Relaxed structures: Ge7Si

In Ge7Si, one Si atom in 6 (site 2 of 2) was replaced by Ga or Sb. All runs used one cell of 48 atoms, in which the atoms and the lattice relaxed.

Ga substituting for Si (site 2 of 2) in Ge7Si (P3m1), 1 in 6, relaxed in PBEsol (GPAW):
{"group": "P31m", "cell": {"a": 6.905, "c": 26.266}, "sites": [["Ga", "1a", 0, 0, 0.4524], ["Ge", "1a", 0, 0, 0.0451], ["Ge", "1a", 0, 0, 0.2049], ["Ge", "1a", 0, 0, 0.2986], ["Ge", "1a", 0, 0, 0.5452], ["Ge", "1a", 0, 0, 0.7033], ["Ge", "1a", 0, 0, 0.7967], ["Ge", "1a", 0, 0, 0.9517], ["Ge", "2b", "1/3", "2/3", 0.0453], ["Ge", "2b", "1/3", "2/3", 0.2033], ["Ge", "2b", "1/3", "2/3", 0.2965], ["Ge", "2b", "1/3", "2/3", 0.5445], ["Ge", "2b", "1/3", "2/3", 0.7044], ["Ge", "2b", "1/3", "2/3", 0.7975], ["Ge", "2b", "1/3", "2/3", 0.9518], ["Ge", "3c", 0, 0.3322, 0.1716], ["Ge", "3c", 0, 0.3326, 0.5776], ["Ge", "3c", 0, 0.3328, 0.0774], ["Ge", "3c", 0, 0.3351, 0.6717], ["Ge", "3c", 0, 0.6617, 0.424], ["Ge", "3c", 0, 0.6634, 0.3298], ["Ge", "3c", 0, 0.6672, 0.8296], ["Si", "2b", "1/3", "2/3", 0.4525], ["Si", "3c", 0, 0.6668, 0.9219]]}

Sb substituting for Si (site 2 of 2) in Ge7Si (P3m1), 1 in 6, relaxed in PBEsol (GPAW):
{"group": "P31m", "cell": {"a": 6.958, "c": 26.26}, "sites": [["Ge", "1a", 0, 0, 0.0449], ["Ge", "1a", 0, 0, 0.2031], ["Ge", "1a", 0, 0, 0.2973], ["Ge", "1a", 0, 0, 0.5534], ["Ge", "1a", 0, 0, 0.7044], ["Ge", "1a", 0, 0, 0.7981], ["Ge", "1a", 0, 0, 0.9513], ["Ge", "2b", "1/3", "2/3", 0.0453], ["Ge", "2b", "1/3", "2/3", 0.2012], ["Ge", "2b", "1/3", "2/3", 0.2944], ["Ge", "2b", "1/3", "2/3", 0.5464], ["Ge", "2b", "1/3", "2/3", 0.7055], ["Ge", "2b", "1/3", "2/3", 0.7988], ["Ge", "2b", "1/3", "2/3", 0.9516], ["Ge", "3c", 0, 0.333, 0.8299], ["Ge", "3c", 0, 0.3369, 0.326], ["Ge", "3c", 0, 0.3611, 0.4203], ["Ge", "3c", 0, 0.6615, 0.5796], ["Ge", "3c", 0, 0.665, 0.6742], ["Ge", "3c", 0, 0.6674, 0.0762], ["Ge", "3c", 0, 0.6679, 0.1708], ["Sb", "1a", 0, 0, 0.4534], ["Si", "2b", "1/3", "2/3", 0.4548], ["Si", "3c", 0, 0.3333, 0.9224]]}
